Nb2NiRu (Pmmm)

Nb2NiRu was built from TaRu (P4/mmm) by replacing Ta by Nb, then making a 3 + 3 superlattice of Ru and Ni (110) planes.

VASP relaxed the cell in r2SCAN, with PBE PAW potentials (Ni, Nb_sv, Ru_pv), a 450 eV cutoff, Gaussian smearing of 0.1 eV. A copy was also relaxed with PBEsol (VASP).

Computing times, on virtual CPUs of a shared Intel Xeon server
Method | k-points | One run
r2SCAN (VASP) | 10×8×3 | not given
r2SCAN (GPAW) | 10×8×3 | 9.1 min on 8 CPUs
PBEsol (VASP) | 10×8×3 | not given
One run is the wall time to compute the 12-atom cell from scratch, at fixed geometry with those k-points, plus any analysis of its bands, orbitals and charges, which differs between methods.

A machine-learned potential finds that this structure, once disturbed, distorts and gains at least 34 meV per atom. The properties listed below are for a state with no moment on Ni. The density of states is a broadened average over interpolated bands, and can be 20% or more from the value at the Fermi level itself.

The crystal is orthorhombic (Pmmm). Its primitive cell in JSON:
{"lattice_angstrom": [[3.6153, 0.0, 0.0], [0.0, 4.0318, 0.0], [0.0, 0.0, 12.2758]], "species": ["Ni", "Ni", "Ni", "Ru", "Ru", "Ru", "Nb", "Nb", "Nb", "Nb", "Nb", "Nb"], "fractional": [[0.5, 0.5, 0.0067], [0.5, 0.5, 0.3267], [0.5, 0.0, 0.1667], [0.5, 0.5, 0.6667], [0.5, 0.0, 0.489], [0.5, 0.0, 0.8444], [0.0, 0.0, 0.012], [0.0, 0.0, 0.3214], [0.0, 0.0, 0.6667], [0.0, 0.5, 0.1667], [0.0, 0.5, 0.4871], [0.0, 0.5, 0.8462]]}

Method | Formation energy (eV/atom) | Volume per atom (Å³) | Density of states within 0.4 eV of E_F (states/eV per atom)
r2SCAN | −0.167 | 14.91 | 0.98
PBEsol | −0.159 | 14.60 | 1.00

It has no band gap in r2SCAN, and the states at the Fermi level are mainly Nb d, Ni d and Ru d. The machine-learned potential SevenNet-l3i5 has no result, as it relaxes the crystal to another structure.